Relaxed structures: Nb2GaC

In Nb2GaC, every Ga atom was replaced by Si, Zn or Ge. Each began in the structure of Nb2GaC, and the atoms and the lattice relaxed within its symmetry.

Nb2GaC (P63/mmc), relaxed in rVV10 (VASP):
{"group": "P6_3/mmc", "cell": {"a": 3.166, "c": 13.675}, "sites": [["C", "2a", 0, 0, 0], ["Ga", "2c", "1/3", "2/3", 0.25], ["Nb", "4f", "1/3", "2/3", 0.5901]]}

Nb2SiC (P63/mmc), relaxed in rVV10 (VASP):
{"group": "P6_3/mmc", "cell": {"a": 3.253, "c": 12.433}, "sites": [["C", "2a", 0, 0, 0], ["Nb", "4f", "1/3", "2/3", 0.597], ["Si", "2c", "1/3", "2/3", 0.25]]}

Nb2ZnC (P63/mmc), relaxed in r2SCAN (our DFT code):
{"group": "P6_3/mmc", "cell": {"a": 3.137, "c": 13.635}, "sites": [["C", "2a", 0, 0, 0], ["Nb", "4f", "1/3", "2/3", 0.5885], ["Zn", "2c", "1/3", "2/3", 0.25]]}

Nb2ZnC (P63/mmc), relaxed in PBEsol (our DFT code):
{"group": "P6_3/mmc", "cell": {"a": 3.118, "c": 13.525}, "sites": [["C", "2a", 0, 0, 0], ["Nb", "4f", "1/3", "2/3", 0.5884], ["Zn", "2c", "1/3", "2/3", 0.25]]}

Nb2ZnC (P63/mmc), relaxed in rVV10 (VASP):
{"group": "P6_3/mmc", "cell": {"a": 3.165, "c": 13.749}, "sites": [["C", "2a", 0, 0, 0], ["Nb", "4f", "1/3", "2/3", 0.5884], ["Zn", "2c", "1/3", "2/3", 0.25]]}

Nb2GeC (P63/mmc), relaxed in rVV10 (VASP):
{"group": "P6_3/mmc", "cell": {"a": 3.279, "c": 12.696}, "sites": [["C", "2a", 0, 0, 0], ["Ge", "2c", "1/3", "2/3", 0.25], ["Nb", "4f", "1/3", "2/3", 0.5923]]}

Nb2SiC (P63/mmc), held on the lattice of Nb2GaC, relaxed in r2SCAN (our DFT code):
{"group": "P6_3/mmc", "cell": {"a": 3.138, "c": 13.552}, "sites": [["C", "2a", 0, 0, 0], ["Nb", "4f", "1/3", "2/3", 0.5937], ["Si", "2c", "1/3", "2/3", 0.25]]}

Nb2SiC (P63/mmc), held on the lattice of Nb2GaC, relaxed in PBEsol (our DFT code):
{"group": "P6_3/mmc", "cell": {"a": 3.118, "c": 13.469}, "sites": [["C", "2a", 0, 0, 0], ["Nb", "4f", "1/3", "2/3", 0.5932], ["Si", "2c", "1/3", "2/3", 0.25]]}

Nb2SiC (P63/mmc), held on the lattice of Nb2GaC, relaxed in rVV10 (VASP):
{"group": "P6_3/mmc", "cell": {"a": 3.166, "c": 13.675}, "sites": [["C", "2a", 0, 0, 0], ["Nb", "4f", "1/3", "2/3", 0.5937], ["Si", "2c", "1/3", "2/3", 0.25]]}
